Crystal record: MgSiV2O8 (Amm2)

The starting structure is that of PVO4 (Cmcm), with P replaced by equal parts of Mg and Si in one ordered arrangement.

GPAW relaxed the cell in PBE, with GPAW's PBE PAW data sets, plane waves to 800 eV, Gaussian smearing of 0.02 eV. That geometry also served for the hybrid HSE03 (VASP) and r2SCAN (GPAW). A copy was also relaxed with the machine-learned potential PET-OMat-S.

Computing times, on virtual CPUs of a shared server
Method | k-points | One run
PBE (GPAW) | 4×5×5 | 5 min on 2 CPUs
r2SCAN (GPAW) | 4×5×5 | 4.6 min on 6 CPUs
HSE03 (VASP) | 2×3×3 | not given
PET-OMat-S | n/a | under 1 s on 1 CPU
One run is the wall time to compute the 12-atom cell from scratch, at fixed geometry with those k-points, plus any analysis of its bands, orbitals and charges, which differs between methods.

A machine-learned potential finds that this structure, once disturbed, distorts and gains at least 123 meV per atom.

data_MgSiV2O8
_symmetry_space_group_name_H-M 'Amm2'
_symmetry_Int_Tables_number 38
_cell_length_a 5.999
_cell_length_b 5.539
_cell_length_c 8.271
_cell_angle_alpha 90
_cell_angle_beta 90
_cell_angle_gamma 90
loop_
_atom_site_label
_atom_site_fract_x
_atom_site_fract_y
_atom_site_fract_z
O1 0.5 0.2797 0.0096
O2 0 0.261 0.4793
O3 0.2485 0 0.2942
O4 0.2131 0 0.7233
Mg1 0.5 0 0.1492
Si1 0 0 0.8489
V1 0.2614 0 0.4946

Mg has 4 O at 1.93 Å; V has 6 O at 1.66 to 2.14 Å; Si has 4 O at 1.65 to 1.71 Å.

At 0 K, PET-OMat-S finds it unstable, with imaginary vibration at the zone centre (down to 177i cm⁻¹).

Property | Method and value
Band gap (eV) | PBE gives 0.83, HSE03 gives 2.04, r2SCAN gives 1.13
Formation energy (eV/atom) | PBE gives −2.204
Volume per atom (Å³) | PBE gives 11.45, PET-OMat-S gives 11.42
Harmonic-mean hole mass (m_e) | PBE gives 2.53

In PBE the gap is direct; the valence edge is mainly O p; the conduction edge is mainly V d. Local-orbital LDA in the program CP2K disagrees on the volume per atom, giving 10.48 Å³.